Relaxed structures: Sc2InSe

Films of Sc2InSe with (11-20) faces were cut to different thicknesses. Each has the bulk's composition, and bare surfaces. Indices refer to the conventional cell of the ordered crystal (P63/mmc). The in-plane lattice was held at the bulk's, and all atoms relaxed.

The (11-20) surface of Sc2InSe (P63/mmc), 3.6 Å film, relaxed in r2SCAN:
16
Lattice="15.2885 0 0 0 6.3893 0 0 0 14.8145" pbc="T T F"
Se 0 3.195 6.158
Se 7.644 3.195 6.158
In 11.466 0.601 6.867
Sc 1.578 1.196 6.877
Sc 6.066 1.196 6.877
Sc 9.222 5.194 6.877
Sc 13.71 5.194 6.877
In 3.822 5.788 6.867
Sc 9.222 1.999 7.938
Sc 13.71 1.999 7.938
In 3.822 2.594 7.947
In 11.466 3.796 7.947
Sc 1.578 4.39 7.938
Sc 6.066 4.39 7.938
Se 0 0 8.657
Se 7.644 0 8.657

The (11-20) surface of Sc2InSe (P63/mmc), 3.6 Å film, relaxed in PBEsol:
16
Lattice="15.2241 0 0 0 6.2946 0 0 0 14.8145" pbc="T T F"
Se 0 3.147 6.079
Se 7.612 3.147 6.079
Sc 1.478 1.101 6.863
Sc 6.134 1.101 6.863
Sc 9.09 5.193 6.863
Sc 13.746 5.193 6.863
In 11.418 0.617 7.06
In 3.806 5.678 7.06
In 3.806 2.531 7.754
In 11.418 3.764 7.754
Sc 9.09 2.046 7.951
Sc 13.746 2.046 7.951
Sc 1.478 4.249 7.951
Sc 6.134 4.249 7.951
Se 0 0 8.736
Se 7.612 0 8.736

The (11-20) surface of Sc2InSe (P63/mmc), 5.4 Å film, relaxed in r2SCAN:
24
Lattice="15.2885 0 0 0 6.3893 0 0 0 16.629" pbc="T T F"
Se 0 3.195 6.176
Se 7.644 3.195 6.176
In 11.466 0.904 6.797
Sc 1.755 1.261 6.757
Sc 5.889 1.261 6.757
Sc 9.399 5.128 6.757
Sc 13.534 5.128 6.757
In 3.822 5.485 6.797
Se 0 0 8.314
Se 7.644 0 8.314
Sc 9.008 2.163 8.314
Sc 13.924 2.163 8.314
In 3.822 2.69 8.314
In 11.466 3.699 8.314
Sc 1.364 4.226 8.314
Sc 6.28 4.226 8.314
In 11.466 0.904 9.832
In 3.822 5.485 9.832
Sc 1.755 1.261 9.872
Sc 5.889 1.261 9.872
Sc 9.399 5.128 9.872
Sc 13.534 5.128 9.872
Se 0 3.195 10.453
Se 7.644 3.195 10.453

The (11-20) surface of Sc2InSe (P63/mmc), 5.4 Å film, relaxed in PBEsol:
24
Lattice="15.2241 0 0 0 6.2946 0 0 0 16.629" pbc="T T F"
Se 0 3.147 6.185
Se 7.612 3.147 6.185
In 11.418 0.909 6.81
Sc 1.728 1.238 6.768
Sc 5.884 1.238 6.768
Sc 9.34 5.057 6.768
Sc 13.496 5.057 6.768
In 3.806 5.385 6.81
Se 0 0 8.314
Se 7.612 0 8.314
Sc 8.961 2.146 8.314
Sc 13.875 2.146 8.314
In 3.806 2.625 8.314
In 11.418 3.669 8.314
Sc 1.349 4.148 8.314
Sc 6.263 4.148 8.314
In 11.418 0.909 9.819
In 3.806 5.385 9.819
Sc 1.728 1.238 9.861
Sc 5.884 1.238 9.861
Sc 9.34 5.057 9.861
Sc 13.496 5.057 9.861
Se 0 3.147 10.444
Se 7.612 3.147 10.444

The (11-20) surface of Sc2InSe (P63/mmc), 7.3 Å film, relaxed in r2SCAN:
32
Lattice="15.2885 0 0 0 6.3893 0 0 0 18.4435" pbc="T T F"
Se 0 3.195 6.182
Se 7.644 3.195 6.182
Sc 1.733 1.268 6.737
Sc 5.911 1.268 6.737
Sc 9.378 5.121 6.737
Sc 13.555 5.121 6.737
In 11.466 0.78 6.928
In 3.822 5.609 6.928
Se 0 0 8.202
Se 7.644 0 8.202
Sc 9.127 2.152 8.277
Sc 13.806 2.152 8.277
Sc 1.483 4.237 8.277
Sc 6.161 4.237 8.277
In 3.822 2.338 8.466
In 11.466 4.051 8.466
In 11.466 0.856 9.977
In 3.822 5.533 9.977
Sc 1.483 1.042 10.166
Sc 6.161 1.042 10.166
Se 0 3.195 10.242
Se 7.644 3.195 10.242
Sc 9.127 5.347 10.166
Sc 13.806 5.347 10.166
In 3.822 2.414 11.516
In 11.466 3.975 11.516
Sc 9.378 1.926 11.707
Sc 13.555 1.926 11.707
Sc 1.733 4.463 11.707
Sc 5.911 4.463 11.707
Se 0 0 12.261
Se 7.644 0 12.261

The (11-20) surface of Sc2InSe (P63/mmc), 7.3 Å film, relaxed in PBEsol:
32
Lattice="15.2241 0 0 0 6.2946 0 0 0 18.4435" pbc="T T F"
Se 0 3.147 6.209
Se 7.612 3.147 6.209
Sc 1.739 1.257 6.77
Sc 5.873 1.257 6.77
Sc 9.351 5.037 6.77
Sc 13.485 5.037 6.77
In 11.418 0.827 6.92
In 3.806 5.468 6.92
Se 0 0 8.196
Se 7.612 0 8.196
Sc 9.064 2.127 8.301
Sc 13.772 2.127 8.301
Sc 1.452 4.168 8.301
Sc 6.16 4.168 8.301
In 3.806 2.323 8.509
In 11.418 3.972 8.509
In 11.418 0.824 9.934
In 3.806 5.47 9.934
Sc 1.452 1.021 10.142
Sc 6.16 1.021 10.142
Sc 9.064 5.274 10.142
Sc 13.772 5.274 10.142
Se 0 3.147 10.248
Se 7.612 3.147 10.248
In 3.806 2.32 11.523
In 11.418 3.974 11.523
Sc 9.351 1.89 11.673
Sc 13.485 1.89 11.673
Sc 1.739 4.405 11.673
Sc 5.873 4.405 11.673
Se 0 0 12.235
Se 7.612 0 12.235

The (11-20) surface of Sc2InSe (P63/mmc), 9.1 Å film, relaxed in r2SCAN:
40
Lattice="15.2885 0 0 0 6.3893 0 0 0 20.258" pbc="T T F"
Se 0 3.195 6.155
Se 7.644 3.195 6.155
Sc 1.703 1.242 6.733
Sc 5.942 1.242 6.733
Sc 9.347 5.147 6.733
Sc 13.586 5.147 6.733
In 11.466 0.748 7.039
In 3.822 5.641 7.039
Sc 9.122 2.144 8.219
Sc 13.811 2.144 8.219
Sc 1.478 4.245 8.219
Sc 6.166 4.245 8.219
Se 0 0 8.279
Se 7.644 0 8.279
In 3.822 2.407 8.321
In 11.466 3.982 8.321
Sc 1.673 1.062 10.129
Sc 5.971 1.062 10.129
In 11.466 1.328 10.129
Se 0 3.195 10.129
Se 7.644 3.195 10.129
In 3.822 5.062 10.129
Sc 9.318 5.327 10.129
Sc 13.615 5.327 10.129
In 3.822 2.407 11.937
In 11.466 3.982 11.937
Se 0 0 11.979
Se 7.644 0 11.979
Sc 9.122 2.144 12.039
Sc 13.811 2.144 12.039
Sc 1.478 4.245 12.039
Sc 6.166 4.245 12.039
In 11.466 0.748 13.219
In 3.822 5.641 13.219
Sc 1.703 1.242 13.525
Sc 5.942 1.242 13.525
Sc 9.347 5.147 13.525
Sc 13.586 5.147 13.525
Se 0 3.195 14.103
Se 7.644 3.195 14.103

The (11-20) surface of Sc2InSe (P63/mmc), 9.1 Å film, relaxed in PBEsol:
40
Lattice="15.2241 0 0 0 6.2946 0 0 0 20.258" pbc="T T F"
Se 0 3.147 6.187
Se 7.612 3.147 6.187
Sc 1.693 1.231 6.781
Sc 5.919 1.231 6.781
Sc 9.305 5.063 6.781
Sc 13.532 5.063 6.781
In 11.418 0.76 7.087
In 3.806 5.535 7.087
Sc 9.067 2.12 8.245
Sc 13.769 2.12 8.245
Sc 1.455 4.174 8.245
Sc 6.157 4.174 8.245
Se 0 0 8.287
Se 7.612 0 8.287
In 3.806 2.357 8.417
In 11.418 3.938 8.417
Sc 1.618 1.044 10.129
Sc 5.994 1.044 10.129
In 11.418 1.25 10.129
Se 0 3.147 10.129
Se 7.612 3.147 10.129
In 3.806 5.045 10.129
Sc 9.23 5.251 10.129
Sc 13.606 5.251 10.129
In 3.806 2.357 11.841
In 11.418 3.938 11.841
Se 0 0 11.971
Se 7.612 0 11.971
Sc 9.067 2.12 12.013
Sc 13.769 2.12 12.013
Sc 1.455 4.174 12.013
Sc 6.157 4.174 12.013
In 11.418 0.76 13.171
In 3.806 5.535 13.171
Sc 1.693 1.231 13.477
Sc 5.919 1.231 13.477
Sc 9.305 5.063 13.477
Sc 13.532 5.063 13.477
Se 0 3.147 14.071
Se 7.612 3.147 14.071
